Computed properties of Ba3RuFe2O9 (P-3m1)

The starting structure is a calculated one from the Alexandria database (agm004672340).

Our DFT code relaxed the cell in r2SCAN, with our DFT code's soft PAW datasets, plane waves to 500 eV, Gaussian smearing of 0.1 eV. That geometry also served for the hybrid HSE06 (our DFT code).

Computing times, on virtual CPUs of a shared AMD EPYC server
Method | k-points | One run
r2SCAN (our DFT code) | 6×6×5 | 2.1 min on 1 CPU
r2SCAN (GPAW) | 6×6×5 | not given
OFR2 (VASP) | 6×6×5 | not given
r2SCAN+SOC (VASP) | 6×6×5 | not given
r2SCAN+rVV10 (our DFT code) | 6×6×5 | 65 s on 1 CPU
HSE06 (our DFT code) | 6×6×5 | 60 s on 12 CPUs
HSEsol (our DFT code) | 6×6×5 | 67 s on 12 CPUs
PBEsol+DMFT (w2dynamics) | 8×8×6 | not given
One run is the wall time to compute the 15-atom cell from scratch, at fixed geometry with those k-points, plus any analysis of its bands, orbitals and charges, which differs between methods. DMFT's k-points and times are for primitive cells, which can have fewer atoms, and one run covers its bands and all the iterations of its loop.

r2SCAN tends to overstate a metal's moments. HSE06 tends to make a metal's bands too wide and its moments too large, so a GGA is often nearer to measurement. Bulk Ba3RuFe2O9 was computed with parallel spins. At its relaxed geometry under PBEsol, the lower of two antiparallel starts ends within 15 meV per magnetic atom, so the true order is left open. That test may not hold for r2SCAN, which finds much larger moments.

Property | Method and value
Formation energy (eV/atom) | r2SCAN gives −2.177
Spin moment per atom (μB) | r2SCAN gives 0.79, HSE06 gives 0.80
Volume per atom (Å³) | r2SCAN gives 12.71

It has no band gap in r2SCAN, and the states at the Fermi level are mainly O p and Fe d. It has none in HSE06 or HSEsol either. Local-orbital PBEsol in the program CP2K has no result, as it didn't converge within the allowed steps. Dynamical mean-field theory (PBEsol+DMFT in w2dynamics; U = 7.2 eV and J = 0.82 eV on Fe d; U = 4.8 eV and J = 0.62 eV on Ru d; a static U of 8 eV on O p) describes the paramagnet at 600 K. Such results depend on U and J, and some true Mott insulators stay metals. The paramagnet is a bad metal, in which d electrons of Fe and Ru scatter too strongly to form quasiparticles, so it has no mass enhancement. It has unscreened d moments of up to 4.0 μB.

At 0 K, PBEsol in our DFT code finds no imaginary vibration at the zone centre, though the machine-learned potential SevenNet-0 finds it unstable, with imaginary vibration at the zone centre (down to 29i cm⁻¹).

data_Ba3RuFe2O9
_symmetry_space_group_name_H-M 'P-3m1'
_symmetry_Int_Tables_number 164
_cell_length_a 5.64
_cell_length_b 5.64
_cell_length_c 6.921
_cell_angle_alpha 90
_cell_angle_beta 90
_cell_angle_gamma 120
loop_
_atom_site_label
_atom_site_fract_x
_atom_site_fract_y
_atom_site_fract_z
O1 0 0.5 0
O2 0.3308 0.1654 0.3345
Fe1 0.6667 0.3333 0.1582
Ru1 0 0 0.5
Ba1 0 0 0
Ba2 0.3333 0.6667 0.3341